Crystal record: InGa3P2Sb2 (Cm)

InGa3P2Sb2 was derived from InGa3As2Sb2 (Cm; itself made from GaSb by substitution) by replacing As by P.

PBEsol: plane-wave DFT (our DFT code), gave the structure
HSE06: hybrid DFT (VASP), at the PBEsol geometry
SevenNet-0: machine-learned potential, relaxed for itself

Computing times, on virtual CPUs of a shared Intel Xeon (Granite Rapids) server
Method | k-points | One run
PBEsol (our DFT code) | 6×6×3 | 1.7 min on 1 CPU
HSE06 (VASP) | 3×3×2 | not given
SevenNet-0 | n/a | under 1 s on 1 CPU
One run is the wall time to compute the 8-atom cell from scratch, at fixed geometry with those k-points, plus any analysis of its bands, orbitals and charges, which differs between methods.

The formation energy's elemental references include orthorhombic P. The hardness isn't simulated, but is estimated as 0.151 times the shear modulus, by Teter's empirical rule. In tests on known covalent crystals, that was typically within 20% of the measured hardness, and at times 50% off. It leaves out the hardening of real samples by alloying, dopants and other defects.

The crystal is monoclinic, Cm (No. 8), with a = 13.764 Å, b = 4.164 Å, c = 7.193 Å, β = 99.8°. Its sites are Ga 2a (0.9912, 0, 0.979), 2a (0.5091, 0, 0.517), 2a (0.7420, 0, 0.272); P 2a (0.4459, 0, 0.806), 2a (0.6841, 0, 0.559); In 2a (0.2579, 0, 0.732); Sb 2a (0.9362, 0, 0.317), 2a (0.1836, 0, 0.068). In has 3 P at 2.55 and 1 Sb at 2.78 Å.

At 0 K, PBEsol finds no imaginary vibration at the zone centre.

Property | Method and value
Band gap (eV) | PBEsol gives 0.09, HSE06 gives 0.93
Formation energy (eV/atom) | PBEsol gives −0.186, SevenNet-0 gives −0.203
Volume per atom (Å³) | PBEsol gives 25.38, SevenNet-0 gives 26.41
Bulk modulus (GPa) | PBEsol gives 61, SevenNet-0 gives 48
Vickers hardness estimate (GPa) | PBEsol gives 5.3, SevenNet-0 gives 2.8
Shear modulus (GPa) | PBEsol gives 35, SevenNet-0 gives 18
Debye temperature from elasticity (K) | PBEsol gives 294, SevenNet-0 gives 216

The PBEsol gap is so narrow that the bands may be crossed or inverted.